Relaxed structures: SnGe3Si6

Shear strain was applied to SnGe3Si6 between [001] and [010]. The strain is the decrease of the right angle between them, in hundredths of a radian. Indices refer to the conventional cell of the ordered crystal (Imm2). On the tetragonal axes of the simpler crystal in which Si and Ge aren't told apart, [001] is of the type <001> and [010] is of the type <100>. Only the atoms relaxed in the strained cells.

SnGe3Si6 (Imm2), relaxed in HSE06 (VASP):
{"group": "Imm2", "cell": {"a": 3.96, "b": 3.96, "c": 28.104}, "sites": [["Ge", "2a", 0, 0, 0.8975], ["Ge", "2b", 0, 0.5, 0.1589], ["Ge", "2b", 0, 0.5, 0.5418], ["Si", "2a", 0, 0, 0.3015], ["Si", "2a", 0, 0, 0.4934], ["Si", "2a", 0, 0, 0.7073], ["Si", "2b", 0, 0.5, 0.3484], ["Si", "2b", 0, 0.5, 0.7543], ["Si", "2b", 0, 0.5, 0.9466], ["Sn", "2a", 0, 0, 0.1003]]}

SnGe3Si6 (Imm2), relaxed in PBEsol (VASP):
{"group": "Imm2", "cell": {"a": 3.961, "b": 3.963, "c": 28.038}, "sites": [["Ge", "2a", 0, 0, 0.8975], ["Ge", "2b", 0, 0.5, 0.1591], ["Ge", "2b", 0, 0.5, 0.5416], ["Si", "2a", 0, 0, 0.3016], ["Si", "2a", 0, 0, 0.4933], ["Si", "2a", 0, 0, 0.7074], ["Si", "2b", 0, 0.5, 0.3484], ["Si", "2b", 0, 0.5, 0.7544], ["Si", "2b", 0, 0.5, 0.9465], ["Sn", "2a", 0, 0, 0.1004]]}

SnGe3Si6 (Imm2), relaxed in optPBE-vdW (VASP):
{"group": "Imm2", "cell": {"a": 4.008, "b": 4.008, "c": 28.458}, "sites": [["Ge", "2a", 0, 0, 0.1593], ["Ge", "2a", 0, 0, 0.5415], ["Ge", "2b", 0, 0.5, 0.8973], ["Si", "2a", 0, 0, 0.3483], ["Si", "2a", 0, 0, 0.7546], ["Si", "2a", 0, 0, 0.9464], ["Si", "2b", 0, 0.5, 0.3016], ["Si", "2b", 0, 0.5, 0.493], ["Si", "2b", 0, 0.5, 0.7077], ["Sn", "2b", 0, 0.5, 0.1004]]}

SnGe3Si6 (Imm2), +0.75% shear strain between [001] and [010], relaxed in HSE06 (VASP):
{"group": "Cm", "cell": {"a": 28.367, "b": 3.962, "c": 3.962, "beta": 97.6}, "sites": [["Ge", "2a", 0.1025, 0, 0.1021], ["Ge", "2a", 0.3411, 0.5, 0.3408], ["Ge", "2a", 0.4582, 0, 0.9604], ["Si", "2a", 0.0066, 0.5, 0.5075], ["Si", "2a", 0.0534, 0, 0.5544], ["Si", "2a", 0.1516, 0.5, 0.1522], ["Si", "2a", 0.1985, 0.5, 0.6979], ["Si", "2a", 0.2457, 0, 0.7456], ["Si", "2a", 0.2927, 0, 0.2915], ["Sn", "2a", 0.3997, 0.5, 0.8976]]}

SnGe3Si6 (Imm2), +0.75% shear strain between [001] and [010], relaxed in PBEsol (VASP):
{"group": "Cm", "cell": {"a": 28.287, "b": 3.961, "c": 3.963, "beta": 97.62}, "sites": [["Ge", "2a", 0.0416, 0.5, 0.039], ["Ge", "2a", 0.1591, 0, 0.6594], ["Ge", "2a", 0.3975, 0.5, 0.8979], ["Si", "2a", 0.2074, 0.5, 0.7088], ["Si", "2a", 0.2544, 0.5, 0.2545], ["Si", "2a", 0.3016, 0, 0.3023], ["Si", "2a", 0.3484, 0, 0.8478], ["Si", "2a", 0.4465, 0.5, 0.4454], ["Si", "2a", 0.4933, 0, 0.4922], ["Sn", "2a", 0.1004, 0, 0.1026]]}

SnGe3Si6 (Imm2), +0.75% shear strain between [001] and [010], relaxed in r2SCAN (VASP):
{"group": "Cm", "cell": {"a": 28.372, "b": 3.964, "c": 3.964, "beta": 97.6}, "sites": [["Ge", "2a", 0.1025, 0, 0.102], ["Ge", "2a", 0.3411, 0.5, 0.3406], ["Ge", "2a", 0.4583, 0, 0.9607], ["Si", "2a", 0.0066, 0.5, 0.5077], ["Si", "2a", 0.0534, 0, 0.5544], ["Si", "2a", 0.1515, 0.5, 0.1521], ["Si", "2a", 0.1985, 0.5, 0.6979], ["Si", "2a", 0.2457, 0, 0.7456], ["Si", "2a", 0.2928, 0, 0.2914], ["Sn", "2a", 0.3997, 0.5, 0.8975]]}

SnGe3Si6 (Imm2), +0.75% shear strain between [001] and [010], relaxed in optPBE-vdW (VASP):
{"group": "Cm", "cell": {"a": 28.708, "b": 4.008, "c": 4.008, "beta": 97.6}, "sites": [["Ge", "2a", 0.1027, 0, 0.1022], ["Ge", "2a", 0.3407, 0.5, 0.3403], ["Ge", "2a", 0.4585, 0, 0.9612], ["Si", "2a", 0.007, 0.5, 0.5083], ["Si", "2a", 0.0536, 0, 0.5545], ["Si", "2a", 0.1517, 0.5, 0.1523], ["Si", "2a", 0.1984, 0.5, 0.6978], ["Si", "2a", 0.2454, 0, 0.7451], ["Si", "2a", 0.2923, 0, 0.2908], ["Sn", "2a", 0.3996, 0.5, 0.8975]]}

SnGe3Si6 (Imm2), +1.5% shear strain between [001] and [010], relaxed in HSE06 (VASP):
{"group": "Cm", "cell": {"a": 28.338, "b": 3.962, "c": 3.962, "beta": 97.18}, "sites": [["Ge", "2a", 0.1025, 0, 0.1016], ["Ge", "2a", 0.3411, 0.5, 0.3407], ["Ge", "2a", 0.4582, 0, 0.9626], ["Si", "2a", 0.0066, 0.5, 0.5083], ["Si", "2a", 0.0534, 0, 0.5553], ["Si", "2a", 0.1516, 0.5, 0.1528], ["Si", "2a", 0.1985, 0.5, 0.6972], ["Si", "2a", 0.2457, 0, 0.7455], ["Si", "2a", 0.2927, 0, 0.2902], ["Sn", "2a", 0.3997, 0.5, 0.8958]]}

SnGe3Si6 (Imm2), +1.5% shear strain between [001] and [010], relaxed in PBEsol (VASP):
{"group": "Cm", "cell": {"a": 28.258, "b": 3.961, "c": 3.963, "beta": 97.2}, "sites": [["Ge", "2a", 0.0416, 0.5, 0.0364], ["Ge", "2a", 0.1591, 0, 0.6595], ["Ge", "2a", 0.3975, 0.5, 0.8985], ["Si", "2a", 0.2074, 0.5, 0.7103], ["Si", "2a", 0.2544, 0.5, 0.2547], ["Si", "2a", 0.3016, 0, 0.3031], ["Si", "2a", 0.3485, 0, 0.8472], ["Si", "2a", 0.4465, 0.5, 0.4445], ["Si", "2a", 0.4933, 0, 0.4911], ["Sn", "2a", 0.1003, 0, 0.1045]]}

SnGe3Si6 (Imm2), +1.5% shear strain between [001] and [010], relaxed in r2SCAN (VASP):
{"group": "Cm", "cell": {"a": 28.343, "b": 3.964, "c": 3.964, "beta": 97.18}, "sites": [["Ge", "2a", 0.1025, 0, 0.1015], ["Ge", "2a", 0.3411, 0.5, 0.3404], ["Ge", "2a", 0.4583, 0, 0.9631], ["Si", "2a", 0.0066, 0.5, 0.5087], ["Si", "2a", 0.0534, 0, 0.5553], ["Si", "2a", 0.1515, 0.5, 0.1527], ["Si", "2a", 0.1985, 0.5, 0.6972], ["Si", "2a", 0.2457, 0, 0.7454], ["Si", "2a", 0.2928, 0, 0.2901], ["Sn", "2a", 0.3997, 0.5, 0.8956]]}

SnGe3Si6 (Imm2), +1.5% shear strain between [001] and [010], relaxed in optPBE-vdW (VASP):
{"group": "Cm", "cell": {"a": 28.679, "b": 4.008, "c": 4.008, "beta": 97.17}, "sites": [["Ge", "2a", 0.1027, 0, 0.1017], ["Ge", "2a", 0.3407, 0.5, 0.3399], ["Ge", "2a", 0.4585, 0, 0.9638], ["Si", "2a", 0.007, 0.5, 0.5097], ["Si", "2a", 0.0536, 0, 0.5554], ["Si", "2a", 0.1517, 0.5, 0.1529], ["Si", "2a", 0.1984, 0.5, 0.6971], ["Si", "2a", 0.2454, 0, 0.7447], ["Si", "2a", 0.2923, 0, 0.2893], ["Sn", "2a", 0.3996, 0.5, 0.8955]]}

SnGe3Si6 (Imm2), +2.25% shear strain between [001] and [010], relaxed in HSE06 (VASP):
{"group": "Cm", "cell": {"a": 28.309, "b": 3.962, "c": 3.962, "beta": 96.75}, "sites": [["Ge", "2a", 0.1025, 0, 0.1011], ["Ge", "2a", 0.3411, 0.5, 0.3407], ["Ge", "2a", 0.4582, 0, 0.9647], ["Si", "2a", 0.0066, 0.5, 0.509], ["Si", "2a", 0.0534, 0, 0.5561], ["Si", "2a", 0.1516, 0.5, 0.1534], ["Si", "2a", 0.1985, 0.5, 0.6966], ["Si", "2a", 0.2457, 0, 0.7455], ["Si", "2a", 0.2927, 0, 0.2889], ["Sn", "2a", 0.3997, 0.5, 0.8941]]}

SnGe3Si6 (Imm2), +2.25% shear strain between [001] and [010], relaxed in PBEsol (VASP):
{"group": "Cm", "cell": {"a": 28.23, "b": 3.961, "c": 3.963, "beta": 96.78}, "sites": [["Ge", "2a", 0.0416, 0.5, 0.034], ["Ge", "2a", 0.1591, 0, 0.6596], ["Ge", "2a", 0.3974, 0.5, 0.8991], ["Si", "2a", 0.2074, 0.5, 0.7118], ["Si", "2a", 0.2544, 0.5, 0.2549], ["Si", "2a", 0.3016, 0, 0.3039], ["Si", "2a", 0.3485, 0, 0.8466], ["Si", "2a", 0.4465, 0.5, 0.4436], ["Si", "2a", 0.4933, 0, 0.49], ["Sn", "2a", 0.1003, 0, 0.1064]]}

SnGe3Si6 (Imm2), +2.25% shear strain between [001] and [010], relaxed in r2SCAN (VASP):
{"group": "Cm", "cell": {"a": 28.315, "b": 3.964, "c": 3.965, "beta": 96.76}, "sites": [["Ge", "2a", 0.1025, 0, 0.101], ["Ge", "2a", 0.341, 0.5, 0.3401], ["Ge", "2a", 0.4583, 0, 0.9656], ["Si", "2a", 0.0066, 0.5, 0.5099], ["Si", "2a", 0.0534, 0, 0.5562], ["Si", "2a", 0.1515, 0.5, 0.1533], ["Si", "2a", 0.1985, 0.5, 0.6965], ["Si", "2a", 0.2457, 0, 0.7451], ["Si", "2a", 0.2928, 0, 0.2887], ["Sn", "2a", 0.3997, 0.5, 0.8936]]}

SnGe3Si6 (Imm2), +2.25% shear strain between [001] and [010], relaxed in optPBE-vdW (VASP):
{"group": "Cm", "cell": {"a": 28.65, "b": 4.008, "c": 4.009, "beta": 96.75}, "sites": [["Ge", "2a", 0.1027, 0, 0.1013], ["Ge", "2a", 0.3407, 0.5, 0.3395], ["Ge", "2a", 0.4585, 0, 0.9663], ["Si", "2a", 0.007, 0.5, 0.5108], ["Si", "2a", 0.0536, 0, 0.5564], ["Si", "2a", 0.1517, 0.5, 0.1535], ["Si", "2a", 0.1985, 0.5, 0.6965], ["Si", "2a", 0.2454, 0, 0.7444], ["Si", "2a", 0.2923, 0, 0.2878], ["Sn", "2a", 0.3996, 0.5, 0.8935]]}
